Relaxed structures: MnFeAl12

One point defect at a time was put into MnFeAl12: Al vacancy (next to 9 Al and 2 Mn); Al vacancy (next to 9 Al, 1 Fe and 1 Mn); H interstitial. The perfect cell has 28 atoms. Its lattice was held, and the atoms relaxed.

MnFeAl12 (Amm2), relaxed in r2SCAN:
{"group": "Amm2", "cell": {"a": 8.689, "b": 7.438, "c": 6.407}, "sites": [["Al", "4c", 0.1508, 0, 0.3168], ["Al", "4c", 0.3485, 0, 0.6088], ["Al", "4d", 0, 0.1825, 0.6726], ["Al", "4e", 0.5, 0.1828, 0.2513], ["Al", "8f", 0.2508, 0.1752, 0.9635], ["Fe", "2b", 0.5, 0, 0.9221], ["Mn", "2a", 0, 0, 0.0005]]}

MnFeAl12 (Amm2), relaxed in PBEsol:
{"group": "Amm2", "cell": {"a": 8.709, "b": 7.441, "c": 6.422}, "sites": [["Al", "4c", 0.1507, 0, 0.3174], ["Al", "4c", 0.3487, 0, 0.608], ["Al", "4d", 0, 0.1821, 0.6737], ["Al", "4e", 0.5, 0.1823, 0.2502], ["Al", "8f", 0.2508, 0.1751, 0.9635], ["Fe", "2b", 0.5, 0, 0.9212], ["Mn", "2a", 0, 0, 0.0017]]}

A neutral Al vacancy (next to 9 Al and 2 Mn) in MnFeAl12 (Amm2), 28-atom cell, spin-polarized, relaxed in r2SCAN (doubtful):
27
Lattice="0 0 6.4072 0 -7.4383 0 8.6888 0 0" pbc="T T T"
Al 2.185 -6.131 0.245
Al 6.504 -6.131 0.245
Al 2.178 -1.3 0.253
Al 6.511 -1.3 0.253
Fe 4.344 -7.436 0.497
Al 1.291 -3.761 1.172
Al 7.397 -3.761 1.172
Al 4.344 -5.072 1.603
Al 4.344 -2.36 1.587
Al 0 -1.291 2.141
Al 3.036 0 2.512
Al 5.653 0 2.512
Mn 0 -3.643 3.255
Al 2.143 -5.045 3.396
Al 6.546 -5.045 3.396
Al 2.204 -2.418 3.423
Al 6.485 -2.418 3.423
Fe 4.344 -3.715 3.703
Al 1.311 -0.014 4.344
Al 7.378 -0.014 4.344
Al 4.344 -6.059 4.792
Al 4.344 -1.355 4.806
Al 0 -5.102 5.303
Al 0 -2.348 5.336
Al 3.022 -3.726 5.702
Al 5.667 -3.726 5.702
Mn 0 -0.007 6.399

A neutral Al vacancy (next to 9 Al and 2 Mn) in MnFeAl12 (Amm2), 28-atom cell, spin-polarized, relaxed in PBEsol:
27
Lattice="0 0 6.4221 0 -7.4408 0 8.7093 0 0" pbc="T T T"
Al 2.178 -1.293 0.227
Al 6.532 -1.293 0.227
Al 2.13 -6.157 0.294
Al 6.579 -6.157 0.294
Fe 4.355 -7.439 0.528
Al 1.273 -3.747 1.181
Al 7.436 -3.747 1.181
Al 4.355 -5.085 1.625
Al 4.355 -2.372 1.609
Al 0 -1.238 2.106
Al 3.048 -0.016 2.536
Al 5.661 -0.016 2.536
Mn 0 -3.6 3.248
Al 2.107 -5.036 3.38
Al 6.602 -5.036 3.38
Al 2.193 -2.433 3.445
Al 6.516 -2.433 3.445
Fe 4.355 -3.73 3.733
Al 1.307 -7.435 4.347
Al 7.402 -7.435 4.347
Al 4.355 -6.065 4.823
Al 4.355 -1.365 4.833
Al 0 -5.089 5.28
Al 0 -2.333 5.305
Al 3.026 -3.748 5.729
Al 5.683 -3.748 5.729
Mn 0 -0.043 6.334

A neutral Al vacancy (next to 9 Al, 1 Fe and 1 Mn) in MnFeAl12 (Amm2), 28-atom cell, relaxed in r2SCAN:
27
Lattice="0 0 6.4072 0 -7.4383 0 8.6888 0 0" pbc="T T T"
Al 6.51 -6.163 0.23
Al 2.181 -6.113 0.24
Al 2.187 -1.268 0.231
Al 6.5 -1.316 0.236
Fe 4.337 -0.009 0.519
Al 7.434 -3.725 1.119
Al 1.381 -3.644 1.231
Al 4.337 -5.08 1.609
Al 4.291 -2.377 1.682
Al 0.012 -6.085 2.083
Al 0.11 -1.4 2.169
Al 3.017 -7.431 2.524
Al 5.644 -0.01 2.531
Mn 8.624 -3.781 3.176
Al 2.189 -4.827 3.414
Al 6.512 -2.455 3.443
Al 6.512 -5.027 3.452
Fe 4.426 -3.784 3.735
Al 1.327 -0.009 4.36
Al 7.396 -0.007 4.353
Al 4.24 -1.405 4.716
Al 4.327 -6.084 4.811
Al 0.041 -2.373 5.232
Al 0.027 -5.081 5.289
Al 2.93 -3.647 5.613
Al 5.588 -3.727 5.782
Mn 0.009 -0.014 6.391

A neutral Al vacancy (next to 9 Al, 1 Fe and 1 Mn) in MnFeAl12 (Amm2), 28-atom cell, relaxed in PBEsol:
27
Lattice="0 0 6.4221 0 -7.4408 0 8.7093 0 0" pbc="T T T"
Al 6.526 -6.17 0.232
Al 2.185 -6.111 0.238
Al 2.192 -1.264 0.233
Al 6.516 -1.321 0.237
Fe 4.346 -0.009 0.526
Al 7.457 -3.727 1.112
Al 1.383 -3.639 1.233
Al 4.352 -5.082 1.62
Al 4.278 -2.381 1.705
Al 0.015 -6.09 2.081
Al 0.117 -1.398 2.17
Al 3.025 -7.43 2.536
Al 5.657 -0.017 2.538
Mn 8.637 -3.786 3.171
Al 2.193 -4.794 3.427
Al 6.527 -2.461 3.448
Al 6.528 -5.034 3.456
Fe 4.44 -3.789 3.754
Al 1.326 -0.01 4.365
Al 7.41 -0.014 4.362
Al 4.243 -1.404 4.731
Al 4.338 -6.09 4.828
Al 0.059 -2.379 5.225
Al 0.018 -5.085 5.291
Al 2.947 -3.644 5.638
Al 5.602 -3.73 5.803
Mn 0.009 -0.015 6.397

A neutral H interstitial in MnFeAl12 (Amm2), 28-atom cell, relaxed in r2SCAN:
29
Lattice="0 0 6.4072 0 -7.4383 0 8.6888 0 0" pbc="T T T"
Mn 0.05 0 0.052
Al 2.239 -6.116 0.209
Al 6.517 -6.127 0.202
Al 2.239 -1.322 0.209
Al 6.517 -1.312 0.202
Fe 4.362 0 0.49
Al 1.305 -3.719 1.173
Al 7.35 -3.719 1.201
H 1.024 0 1.282
Al 4.374 -5.075 1.597
Al 4.374 -2.363 1.597
Al 8.583 -6.04 2.153
Al 8.583 -1.398 2.153
Al 3.133 0 2.547
Al 5.748 0 2.462
Mn 0.003 -3.719 3.214
Al 2.186 -5.035 3.413
Al 2.186 -2.403 3.413
Al 6.507 -5.02 3.504
Al 6.507 -2.418 3.504
Fe 4.368 -3.719 3.696
Al 1.328 0 4.369
Al 7.391 0 4.394
Al 4.348 -6.084 4.784
Al 4.348 -1.354 4.784
Al 0.038 -5.068 5.328
Al 0.038 -2.371 5.328
Al 3.004 -3.719 5.675
Al 5.629 -3.719 5.743

A neutral H interstitial in MnFeAl12 (Amm2), 28-atom cell, relaxed in PBEsol:
29
Lattice="0 0 6.4221 0 -7.4408 0 8.7093 0 0" pbc="T T T"
Mn 0.051 0 0.049
Al 2.246 -6.117 0.199
Al 6.533 -6.13 0.21
Al 2.246 -1.324 0.199
Al 6.533 -1.311 0.21
Fe 4.372 0 0.494
Al 1.313 -3.72 1.175
Al 7.378 -3.72 1.196
H 1.048 0 1.276
Al 4.378 -5.075 1.607
Al 4.378 -2.366 1.607
Al 8.606 -6.046 2.157
Al 8.606 -1.395 2.157
Al 3.125 0 2.547
Al 5.747 0 2.478
Mn 0.003 -3.72 3.216
Al 2.19 -5.036 3.427
Al 2.19 -2.405 3.427
Al 6.522 -5.021 3.509
Al 6.522 -2.42 3.509
Fe 4.379 -3.72 3.71
Al 1.322 0 4.373
Al 7.404 0 4.408
Al 4.362 -6.09 4.798
Al 4.362 -1.351 4.798
Al 0.034 -5.067 5.336
Al 0.034 -2.374 5.336
Al 3.02 -3.72 5.695
Al 5.645 -3.72 5.76
